Relaxed structures: Pb3Sn2S2Se3

Biaxial strain was applied to Pb3Sn2S2Se3 in the (11-20) plane. Positive strain is tensile. The atoms and the rest of the lattice relaxed, so that the only stress is the imposed one.

Pb3Sn2S2Se3 (R3m), relaxed in r2SCAN+rVV10 (our DFT code):
{"group": "R3m", "cell": {"a": 4.242, "c": 51.971}, "sites": [["Pb", "3a", 0, 0, 0.001], ["Pb", "3a", 0, 0, 0.1977], ["Pb", "3a", 0, 0, 0.3994], ["S", "3a", 0, 0, 0.4989], ["S", "3a", 0, 0, 0.7008], ["Se", "3a", 0, 0, 0.1019], ["Se", "3a", 0, 0, 0.2996], ["Se", "3a", 0, 0, 0.9001], ["Sn", "3a", 0, 0, 0.5994], ["Sn", "3a", 0, 0, 0.8012]]}

Pb3Sn2S2Se3 (R3m), relaxed in rMS-RPBEl (VASP):
{"group": "R3m", "cell": {"a": 4.282, "c": 52.476}, "sites": [["Pb", "3a", 0, 0, 0.6006], ["Pb", "3a", 0, 0, 0.8022], ["Pb", "3a", 0, 0, 0.9992], ["S", "3a", 0, 0, 0.2992], ["S", "3a", 0, 0, 0.5009], ["Se", "3a", 0, 0, 0.0998], ["Se", "3a", 0, 0, 0.7004], ["Se", "3a", 0, 0, 0.8981], ["Sn", "3a", 0, 0, 0.1989], ["Sn", "3a", 0, 0, 0.4007]]}

Pb3Sn2S2Se3 (R3m), relaxed in HISS+SOC (our DFT code) (doubtful: the cells may differ in a second way, such as a distortion that only some of them made, so their differences needn't come from the stated change):
{"group": "R3m", "cell": {"a": 4.219, "c": 53.697}, "sites": [["Pb", "3a", 0, 0, 0.1953], ["Pb", "3a", 0, 0, 0.3967], ["Pb", "3a", 0, 0, 0.9983], ["S", "3a", 0, 0, 0.5017], ["S", "3a", 0, 0, 0.7033], ["Se", "3a", 0, 0, 0.1042], ["Se", "3a", 0, 0, 0.3018], ["Se", "3a", 0, 0, 0.9026], ["Sn", "3a", 0, 0, 0.5973], ["Sn", "3a", 0, 0, 0.7989]]}

Pb3Sn2S2Se3 (R3m), relaxed in rev-vdW-DF2 (CP2K):
{"group": "R3m", "cell": {"a": 4.313, "c": 52.843}, "sites": [["Pb", "3a", 0, 0, 0.0011], ["Pb", "3a", 0, 0, 0.1976], ["Pb", "3a", 0, 0, 0.3993], ["S", "3a", 0, 0, 0.4992], ["S", "3a", 0, 0, 0.7008], ["Se", "3a", 0, 0, 0.1017], ["Se", "3a", 0, 0, 0.2999], ["Se", "3a", 0, 0, 0.9], ["Sn", "3a", 0, 0, 0.5994], ["Sn", "3a", 0, 0, 0.8011]]}

Pb3Sn2S2Se3 (R3m), -0.5% biaxial strain in the (11-20) plane, relaxed in r2SCAN (our DFT code):
{"group": "Cm", "cell": {"a": 7.348, "b": 4.262, "c": 17.69, "beta": 97.96}, "sites": [["Pb", "2a", 0.1006, 0.5, 0.8013], ["Pb", "2a", 0.3021, 0.5, 0.4064], ["Pb", "2a", 0.4992, 0.5, 0.9966], ["S", "2a", 0.0008, 0.5, 0.5036], ["S", "2a", 0.2991, 0, 0.8982], ["Se", "2a", 0.0997, 0, 0.2999], ["Se", "2a", 0.2003, 0.5, 0.1017], ["Se", "2a", 0.398, 0.5, 0.6947], ["Sn", "2a", 0.1995, 0, 0.5961], ["Sn", "2a", 0.4006, 0, 0.2015]]}

Pb3Sn2S2Se3 (R3m), -0.5% biaxial strain in the (11-20) plane, relaxed in PBEsol (our DFT code):
{"group": "Cm", "cell": {"a": 7.261, "b": 4.23, "c": 17.29, "beta": 98.05}, "sites": [["Pb", "2a", 0.1003, 0.5, 0.801], ["Pb", "2a", 0.3019, 0.5, 0.4065], ["Pb", "2a", 0.499, 0.5, 0.996], ["S", "2a", 0.0012, 0.5, 0.5042], ["S", "2a", 0.2994, 0, 0.8984], ["Se", "2a", 0.1, 0, 0.3004], ["Se", "2a", 0.2006, 0.5, 0.102], ["Se", "2a", 0.3982, 0.5, 0.6947], ["Sn", "2a", 0.1989, 0, 0.5955], ["Sn", "2a", 0.4004, 0, 0.2013]]}

Pb3Sn2S2Se3 (R3m), -0.5% biaxial strain in the (11-20) plane, relaxed in r2SCAN+rVV10 (our DFT code):
{"group": "Cm", "cell": {"a": 7.31, "b": 4.257, "c": 17.413, "beta": 98.04}, "sites": [["Pb", "2a", 0.1005, 0.5, 0.8012], ["Pb", "2a", 0.3021, 0.5, 0.4065], ["Pb", "2a", 0.4992, 0.5, 0.9964], ["S", "2a", 0.0008, 0.5, 0.5039], ["S", "2a", 0.2991, 0, 0.8983], ["Se", "2a", 0.0997, 0, 0.3001], ["Se", "2a", 0.2003, 0.5, 0.1018], ["Se", "2a", 0.398, 0.5, 0.6946], ["Sn", "2a", 0.1996, 0, 0.5959], ["Sn", "2a", 0.4006, 0, 0.2014]]}

Pb3Sn2S2Se3 (R3m), -0.5% biaxial strain in the (11-20) plane, relaxed in HSE06 (our DFT code):
{"group": "Cm", "cell": {"a": 7.337, "b": 4.265, "c": 17.649, "beta": 97.97}, "sites": [["Pb", "2a", 0.1009, 0.5, 0.8018], ["Pb", "2a", 0.3023, 0.5, 0.4067], ["Pb", "2a", 0.4995, 0.5, 0.997], ["S", "2a", 0.0003, 0.5, 0.503], ["S", "2a", 0.2988, 0, 0.8978], ["Se", "2a", 0.0993, 0, 0.2996], ["Se", "2a", 0.1999, 0.5, 0.1012], ["Se", "2a", 0.3979, 0.5, 0.6946], ["Sn", "2a", 0.2002, 0, 0.5965], ["Sn", "2a", 0.4009, 0, 0.2018]]}

Pb3Sn2S2Se3 (R3m), -0.5% biaxial strain in the (11-20) plane, relaxed in HISS+SOC (our DFT code):
{"group": "Cm", "cell": {"a": 7.269, "b": 4.228, "c": 18.022, "beta": 97.73}, "sites": [["Pb", "2a", 0.0023, 0, 0.0047], ["Pb", "2a", 0.1026, 0.5, 0.8094], ["Pb", "2a", 0.3043, 0.5, 0.4138], ["S", "2a", 0.2964, 0, 0.8904], ["S", "2a", 0.4984, 0, 0.4953], ["Se", "2a", 0.0978, 0, 0.2926], ["Se", "2a", 0.1986, 0.5, 0.0951], ["Se", "2a", 0.3958, 0.5, 0.6878], ["Sn", "2a", 0.2008, 0, 0.6029], ["Sn", "2a", 0.403, 0, 0.2079]]}

Pb3Sn2S2Se3 (R3m), -0.5% biaxial strain in the (11-20) plane, relaxed in rev-vdW-DF2 (CP2K):
{"group": "Cm", "cell": {"a": 7.432, "b": 4.33, "c": 17.685, "beta": 98.05}, "sites": [["Pb", "2a", 0.1006, 0.5, 0.8017], ["Pb", "2a", 0.302, 0.5, 0.4067], ["Pb", "2a", 0.4992, 0.5, 0.9963], ["S", "2a", 0.0006, 0.5, 0.503], ["S", "2a", 0.2992, 0, 0.8981], ["Se", "2a", 0.0999, 0, 0.3005], ["Se", "2a", 0.2001, 0.5, 0.1008], ["Se", "2a", 0.3984, 0.5, 0.6953], ["Sn", "2a", 0.1994, 0, 0.5962], ["Sn", "2a", 0.4006, 0, 0.2015]]}

Pb3Sn2S2Se3 (R3m), -1% biaxial strain in the (11-20) plane, relaxed in r2SCAN (our DFT code):
{"group": "Cm", "cell": {"a": 7.311, "b": 4.279, "c": 17.601, "beta": 97.96}, "sites": [["Pb", "2a", 0.1005, 0.5, 0.8012], ["Pb", "2a", 0.3018, 0.5, 0.4063], ["Pb", "2a", 0.4995, 0.5, 0.9965], ["S", "2a", 0.0005, 0.5, 0.5038], ["S", "2a", 0.2991, 0, 0.8983], ["Se", "2a", 0.0995, 0, 0.3001], ["Se", "2a", 0.2002, 0.5, 0.1018], ["Se", "2a", 0.398, 0.5, 0.6947], ["Sn", "2a", 0.2002, 0, 0.596], ["Sn", "2a", 0.4006, 0, 0.2014]]}

Pb3Sn2S2Se3 (R3m), -1% biaxial strain in the (11-20) plane, relaxed in PBEsol (our DFT code):
{"group": "Cm", "cell": {"a": 7.225, "b": 4.246, "c": 17.203, "beta": 98.05}, "sites": [["Pb", "2a", 0.1002, 0.5, 0.801], ["Pb", "2a", 0.3017, 0.5, 0.4066], ["Pb", "2a", 0.4992, 0.5, 0.9959], ["S", "2a", 0.001, 0.5, 0.5043], ["S", "2a", 0.2994, 0, 0.8984], ["Se", "2a", 0.0999, 0, 0.3004], ["Se", "2a", 0.2006, 0.5, 0.102], ["Se", "2a", 0.3982, 0.5, 0.6947], ["Sn", "2a", 0.1992, 0, 0.5954], ["Sn", "2a", 0.4005, 0, 0.2013]]}

Pb3Sn2S2Se3 (R3m), -1% biaxial strain in the (11-20) plane, relaxed in r2SCAN+rVV10 (our DFT code):
{"group": "Cm", "cell": {"a": 7.273, "b": 4.273, "c": 17.325, "beta": 98.04}, "sites": [["Pb", "2a", 0.1005, 0.5, 0.8011], ["Pb", "2a", 0.3018, 0.5, 0.4064], ["Pb", "2a", 0.4994, 0.5, 0.9963], ["S", "2a", 0.0006, 0.5, 0.504], ["S", "2a", 0.2991, 0, 0.8983], ["Se", "2a", 0.0995, 0, 0.3002], ["Se", "2a", 0.2002, 0.5, 0.1019], ["Se", "2a", 0.398, 0.5, 0.6947], ["Sn", "2a", 0.2002, 0, 0.5958], ["Sn", "2a", 0.4006, 0, 0.2014]]}

Pb3Sn2S2Se3 (R3m), -1% biaxial strain in the (11-20) plane, relaxed in HSE06 (our DFT code):
{"group": "Cm", "cell": {"a": 7.3, "b": 4.28, "c": 17.56, "beta": 97.97}, "sites": [["Pb", "2a", 0.1007, 0.5, 0.8015], ["Pb", "2a", 0.3019, 0.5, 0.4064], ["Pb", "2a", 0.4998, 0.5, 0.9966], ["S", "2a", 0.0001, 0.5, 0.5034], ["S", "2a", 0.2988, 0, 0.8981], ["Se", "2a", 0.0992, 0, 0.2999], ["Se", "2a", 0.2, 0.5, 0.1015], ["Se", "2a", 0.3979, 0.5, 0.6948], ["Sn", "2a", 0.2008, 0, 0.5961], ["Sn", "2a", 0.4008, 0, 0.2015]]}

Pb3Sn2S2Se3 (R3m), -1% biaxial strain in the (11-20) plane, relaxed in HISS+SOC (our DFT code):
{"group": "Cm", "cell": {"a": 7.233, "b": 4.237, "c": 17.931, "beta": 97.73}, "sites": [["Pb", "2a", 0.003, 0, 0.0041], ["Pb", "2a", 0.1034, 0.5, 0.8089], ["Pb", "2a", 0.3042, 0.5, 0.4132], ["S", "2a", 0.2962, 0, 0.8911], ["S", "2a", 0.4975, 0, 0.496], ["Se", "2a", 0.097, 0, 0.2931], ["Se", "2a", 0.1983, 0.5, 0.0957], ["Se", "2a", 0.3954, 0.5, 0.6884], ["Sn", "2a", 0.202, 0, 0.6024], ["Sn", "2a", 0.403, 0, 0.2073]]}

Pb3Sn2S2Se3 (R3m), -1% biaxial strain in the (11-20) plane, relaxed in rev-vdW-DF2 (CP2K):
{"group": "Cm", "cell": {"a": 7.395, "b": 4.346, "c": 17.596, "beta": 98.05}, "sites": [["Pb", "2a", 0.1005, 0.5, 0.8016], ["Pb", "2a", 0.3018, 0.5, 0.4066], ["Pb", "2a", 0.4995, 0.5, 0.9961], ["S", "2a", 0.0004, 0.5, 0.5032], ["S", "2a", 0.2992, 0, 0.8982], ["Se", "2a", 0.0998, 0, 0.3006], ["Se", "2a", 0.2, 0.5, 0.1009], ["Se", "2a", 0.3984, 0.5, 0.6954], ["Sn", "2a", 0.1998, 0, 0.5961], ["Sn", "2a", 0.4006, 0, 0.2014]]}

Pb3Sn2S2Se3 (R3m), -1.5% biaxial strain in the (11-20) plane, relaxed in r2SCAN (our DFT code):
{"group": "Cm", "cell": {"a": 7.274, "b": 4.295, "c": 17.512, "beta": 97.96}, "sites": [["Pb", "2a", 0.1004, 0.5, 0.8011], ["Pb", "2a", 0.3016, 0.5, 0.4063], ["Pb", "2a", 0.4997, 0.5, 0.9964], ["S", "2a", 0.0003, 0.5, 0.5039], ["S", "2a", 0.299, 0, 0.8984], ["Se", "2a", 0.0993, 0, 0.3001], ["Se", "2a", 0.2002, 0.5, 0.1019], ["Se", "2a", 0.3981, 0.5, 0.6947], ["Sn", "2a", 0.2007, 0, 0.5959], ["Sn", "2a", 0.4006, 0, 0.2013]]}

Pb3Sn2S2Se3 (R3m), -1.5% biaxial strain in the (11-20) plane, relaxed in PBEsol (our DFT code):
{"group": "Cm", "cell": {"a": 7.188, "b": 4.262, "c": 17.116, "beta": 98.05}, "sites": [["Pb", "2a", 0.1001, 0.5, 0.801], ["Pb", "2a", 0.3016, 0.5, 0.4066], ["Pb", "2a", 0.4994, 0.5, 0.9959], ["S", "2a", 0.0009, 0.5, 0.5043], ["S", "2a", 0.2994, 0, 0.8984], ["Se", "2a", 0.0998, 0, 0.3005], ["Se", "2a", 0.2006, 0.5, 0.1021], ["Se", "2a", 0.3982, 0.5, 0.6946], ["Sn", "2a", 0.1995, 0, 0.5953], ["Sn", "2a", 0.4005, 0, 0.2013]]}

Pb3Sn2S2Se3 (R3m), -1.5% biaxial strain in the (11-20) plane, relaxed in r2SCAN+rVV10 (our DFT code):
{"group": "Cm", "cell": {"a": 7.237, "b": 4.289, "c": 17.238, "beta": 98.04}, "sites": [["Pb", "2a", 0.1004, 0.5, 0.801], ["Pb", "2a", 0.3016, 0.5, 0.4064], ["Pb", "2a", 0.4996, 0.5, 0.9962], ["S", "2a", 0.0004, 0.5, 0.5041], ["S", "2a", 0.2991, 0, 0.8984], ["Se", "2a", 0.0994, 0, 0.3003], ["Se", "2a", 0.2002, 0.5, 0.102], ["Se", "2a", 0.3981, 0.5, 0.6946], ["Sn", "2a", 0.2006, 0, 0.5957], ["Sn", "2a", 0.4006, 0, 0.2013]]}

Pb3Sn2S2Se3 (R3m), -1.5% biaxial strain in the (11-20) plane, relaxed in rMS-RPBEl (VASP):
{"group": "Cm", "cell": {"a": 7.298, "b": 4.32, "c": 17.491, "beta": 97.99}, "sites": [["Pb", "2a", 0.1007, 0.5, 0.8009], ["Pb", "2a", 0.3013, 0.5, 0.4059], ["Pb", "2a", 0.4995, 0.5, 0.9966], ["S", "2a", 0.0009, 0.5, 0.5039], ["S", "2a", 0.2996, 0, 0.8985], ["Se", "2a", 0.0991, 0, 0.3], ["Se", "2a", 0.2001, 0.5, 0.102], ["Se", "2a", 0.3988, 0.5, 0.695], ["Sn", "2a", 0.2015, 0, 0.5961], ["Sn", "2a", 0.3984, 0, 0.2011]]}

Pb3Sn2S2Se3 (R3m), -1.5% biaxial strain in the (11-20) plane, relaxed in HSE06 (our DFT code):
{"group": "Cm", "cell": {"a": 7.263, "b": 4.296, "c": 17.471, "beta": 97.97}, "sites": [["Pb", "2a", 0.0002, 0, 0.9965], ["Pb", "2a", 0.1007, 0.5, 0.8013], ["Pb", "2a", 0.3017, 0.5, 0.4064], ["S", "2a", 0.2986, 0, 0.8982], ["S", "2a", 0.4997, 0, 0.5035], ["Se", "2a", 0.0989, 0, 0.3], ["Se", "2a", 0.1998, 0.5, 0.1016], ["Se", "2a", 0.3978, 0.5, 0.6949], ["Sn", "2a", 0.2017, 0, 0.596], ["Sn", "2a", 0.401, 0, 0.2014]]}

Pb3Sn2S2Se3 (R3m), -1.5% biaxial strain in the (11-20) plane, relaxed in rev-vdW-DF2 (CP2K):
{"group": "Cm", "cell": {"a": 7.357, "b": 4.363, "c": 17.507, "beta": 98.05}, "sites": [["Pb", "2a", 0.1004, 0.5, 0.8015], ["Pb", "2a", 0.3015, 0.5, 0.4066], ["Pb", "2a", 0.4997, 0.5, 0.9961], ["S", "2a", 0.0003, 0.5, 0.5033], ["S", "2a", 0.2992, 0, 0.8982], ["Se", "2a", 0.0997, 0, 0.3006], ["Se", "2a", 0.2, 0.5, 0.101], ["Se", "2a", 0.3985, 0.5, 0.6954], ["Sn", "2a", 0.2001, 0, 0.596], ["Sn", "2a", 0.4006, 0, 0.2013]]}

Pb3Sn2S2Se3 (R3m), -1.5% biaxial strain in the (11-20) plane, other dimensions held, relaxed in r2SCAN (our DFT code):
{"group": "Cm", "cell": {"a": 7.274, "b": 4.263, "c": 17.512, "beta": 97.96}, "sites": [["Pb", "2a", 0.1004, 0.5, 0.801], ["Pb", "2a", 0.3017, 0.5, 0.4063], ["Pb", "2a", 0.4994, 0.5, 0.9964], ["S", "2a", 0.0007, 0.5, 0.504], ["S", "2a", 0.2992, 0, 0.8984], ["Se", "2a", 0.0996, 0, 0.3001], ["Se", "2a", 0.2004, 0.5, 0.102], ["Se", "2a", 0.3981, 0.5, 0.6947], ["Sn", "2a", 0.1999, 0, 0.5958], ["Sn", "2a", 0.4005, 0, 0.2013]]}

Pb3Sn2S2Se3 (R3m), -1.5% biaxial strain in the (11-20) plane, other dimensions held, relaxed in PBEsol (our DFT code):
{"group": "Cm", "cell": {"a": 7.188, "b": 4.213, "c": 17.116, "beta": 98.05}, "sites": [["Pb", "2a", 0.1002, 0.5, 0.8009], ["Pb", "2a", 0.3018, 0.5, 0.4066], ["Pb", "2a", 0.4991, 0.5, 0.9959], ["S", "2a", 0.0012, 0.5, 0.5044], ["S", "2a", 0.2995, 0, 0.8984], ["Se", "2a", 0.1, 0, 0.3005], ["Se", "2a", 0.2007, 0.5, 0.1021], ["Se", "2a", 0.3982, 0.5, 0.6946], ["Sn", "2a", 0.199, 0, 0.5953], ["Sn", "2a", 0.4004, 0, 0.2012]]}

Pb3Sn2S2Se3 (R3m), -1.5% biaxial strain in the (11-20) plane, other dimensions held, relaxed in r2SCAN+rVV10 (our DFT code):
{"group": "Cm", "cell": {"a": 7.237, "b": 4.242, "c": 17.238, "beta": 98.04}, "sites": [["Pb", "2a", 0.1003, 0.5, 0.8009], ["Pb", "2a", 0.3018, 0.5, 0.4064], ["Pb", "2a", 0.4992, 0.5, 0.9962], ["S", "2a", 0.0009, 0.5, 0.5042], ["S", "2a", 0.2993, 0, 0.8984], ["Se", "2a", 0.0997, 0, 0.3003], ["Se", "2a", 0.2005, 0.5, 0.1021], ["Se", "2a", 0.3981, 0.5, 0.6946], ["Sn", "2a", 0.1996, 0, 0.5956], ["Sn", "2a", 0.4005, 0, 0.2013]]}

Pb3Sn2S2Se3 (R3m), -1.5% biaxial strain in the (11-20) plane, other dimensions held, relaxed in HSE06 (our DFT code):
{"group": "Cm", "cell": {"a": 7.263, "b": 4.257, "c": 17.471, "beta": 97.97}, "sites": [["Pb", "2a", 0.1005, 0.5, 0.8013], ["Pb", "2a", 0.3018, 0.5, 0.4064], ["Pb", "2a", 0.4996, 0.5, 0.9965], ["S", "2a", 0.0005, 0.5, 0.5036], ["S", "2a", 0.2991, 0, 0.8983], ["Se", "2a", 0.0994, 0, 0.3], ["Se", "2a", 0.2002, 0.5, 0.1017], ["Se", "2a", 0.3981, 0.5, 0.6948], ["Sn", "2a", 0.2003, 0, 0.596], ["Sn", "2a", 0.4007, 0, 0.2014]]}

Pb3Sn2S2Se3 (R3m), -1.5% biaxial strain in the (11-20) plane, other dimensions held, relaxed in rev-vdW-DF2 (CP2K):
{"group": "Cm", "cell": {"a": 7.357, "b": 4.312, "c": 17.507, "beta": 98.05}, "sites": [["Pb", "2a", 0.1005, 0.5, 0.8015], ["Pb", "2a", 0.3019, 0.5, 0.4066], ["Pb", "2a", 0.4993, 0.5, 0.9961], ["S", "2a", 0.0006, 0.5, 0.5033], ["S", "2a", 0.2993, 0, 0.8982], ["Se", "2a", 0.0999, 0, 0.3006], ["Se", "2a", 0.2002, 0.5, 0.1011], ["Se", "2a", 0.3984, 0.5, 0.6953], ["Sn", "2a", 0.1995, 0, 0.596], ["Sn", "2a", 0.4005, 0, 0.2014]]}
